Relaxed structures: Cs2LiCoF6

Biaxial strain was applied to Cs2LiCoF6 in the (0001) plane. Positive strain is tensile. Indices refer to the conventional cell of the ordered crystal (R-3m). The atoms and the rest of the lattice relaxed, so that the only stress is the imposed one.

Cs2LiCoF6 (R-3m), -1% biaxial strain in the (0001) plane, spin-polarized, relaxed in PBEsol:
{"group": "R-3m", "cell": {"a": 6.036, "c": 29.119}, "sites": [["Co", "3a", 0, 0, 0], ["Co", "3b", 0, 0, 0.5], ["Cs", "6c", 0, 0, 0.1268], ["Cs", "6c", 0, 0, 0.285], ["F", "18h", 0.0221, 0.5111, 0.7039], ["F", "18h", 0.0457, 0.5228, 0.1259], ["Li", "6c", 0, 0, 0.4056]]}

Cs2LiCoF6 (R-3m), +2% biaxial strain in the (0001) plane, spin-polarized, relaxed in PBEsol:
{"group": "R-3m", "cell": {"a": 6.219, "c": 28.663}, "sites": [["Co", "3a", 0, 0, 0], ["Co", "3b", 0, 0, 0.5], ["Cs", "6c", 0, 0, 0.1276], ["Cs", "6c", 0, 0, 0.2854], ["F", "18h", 0.0294, 0.5147, 0.7041], ["F", "18h", 0.0522, 0.5261, 0.1254], ["Li", "6c", 0, 0, 0.407]]}
